CePd2Al2In6 (C2/m)

CePd2Al2In6 was modelled from CePd2Al8 (C2/m) by replacing 75% of the Al by In in an ordered pattern.

We optimised the atoms and lattice with plane-wave PBEsol in VASP, keeping the symmetry. We then ran the hybrid HSE06 (our DFT code) on the result. For comparison we relaxed it with the machine-learned potential PET-OMat-S.

Computing times, on virtual CPUs of a shared AMD EPYC server
Method | k-points | One run
PBEsol (VASP) | 7×7×4 | not given
r2SCAN (our DFT code) | 7×7×4 | 50 s on 16 CPUs
HSE06 (our DFT code) | 7×7×4 | 13 min on 16 CPUs
HSE12s (our DFT code) | 7×7×4 | 15 min on 16 CPUs
PET-OMat-S | n/a | under 1 s on 1 CPU
One run is the wall time to compute the 11-atom cell from scratch, at fixed geometry with those k-points, plus any analysis of its bands, orbitals and charges, which differs between methods.

HSE06 tends to make a metal's bands too wide and its moments too large, so a GGA is often nearer to measurement. The spins were started parallel, and another order may lie lower.

Method | Formation energy (eV/atom) | Spin moment per atom (μB) | Volume per atom (Å³) | Bulk modulus (GPa)
PBEsol | −0.351 | 0.09 | 21.19 | n/a
HSE06 | n/a | 0.09 | n/a | n/a
PET-OMat-S | −0.349 | n/a | 22.41 | 63

It has no band gap in PBEsol, and the states at the Fermi level are mainly Ce f. It has none in HSE06 or HSE12s either.

At 0 K, PET-OMat-S finds no imaginary vibration in a supercell of 44 atoms. Its PBEsol energy of mixing from CePd2Al8 and CePd2In8 in the C2/m structure is +20 meV/atom.

The crystal is monoclinic (C2/m). Its primitive cell in fractional coordinates:
a, b, c = 6.582, 6.582, 9.518 Å; α, β, γ = 120.18°, 120.18°, 42.14°
In 0.0599 0.0599 0.3973
In 0.9401 0.9401 0.6027
In 0.2979 0.2979 0.3743
In 0.7021 0.7021 0.6257
In 0.3508 0.3508 0.1038
In 0.6492 0.6492 0.8962
Al 0.3766 0.3766 0.7191
Al 0.6234 0.6234 0.2809
Pd 0.1994 0.1994 0.7699
Pd 0.8006 0.8006 0.2301
Ce 0 0 0